Monoclinic TlInP2S7 from first principles

The starting structure is that of KInP2S7 (C2), with K replaced by Tl.

How was it computed?
Our DFT code relaxed the cell in PBE, with our DFT code's soft PAW datasets, plane waves to 420 eV, Gaussian smearing of 0.02 eV. A copy was also relaxed with the machine-learned potential SevenNet-0.

Computing times, on virtual CPUs of a shared Intel Xeon (Granite Rapids) server
Method | k-points | One run
PBE (our DFT code) | 4×4×4 | 90 s on 1 CPU
LAK (VASP) | 4×4×4 | not given
HSE06@PBE (GPAW) | 2×2×2 | not given
SevenNet-0 | n/a | under 1 s on 1 CPU
One run is the wall time to compute the 11-atom cell from scratch, at fixed geometry with those k-points, plus any analysis of its bands, orbitals and charges, which differs between methods.

The formation energy's elemental references include orthorhombic P and the S8 molecule.

Where are the atoms?
The crystal is monoclinic, C2 (No. 5), with a = 8.915 Å, b = 10.167 Å, c = 6.854 Å, β = 101.1°. Its sites are P 4c (0.204, 0.8548, 0.082); S 2a (0, 0.9747, 0), 4c (0.160, 0.6928, 0.240), 4c (0.163, 0.4787, 0.724), 4c (0.202, 0.3245, 0.161); In 2a (0, 0.5177, 0); Tl 2b (0, 0.9246, 1/2). In has 6 S at 2.63 to 2.75 Å.

What does the calculation predict?
Property | PBE | SevenNet-0
Formation energy (eV/atom) | −0.367 | −0.380
Bulk modulus (GPa) | 13 | 7
Shear modulus (GPa) | 7 | 4

What is known of its stability?
At 0 K, PBE finds no imaginary vibration at the zone centre.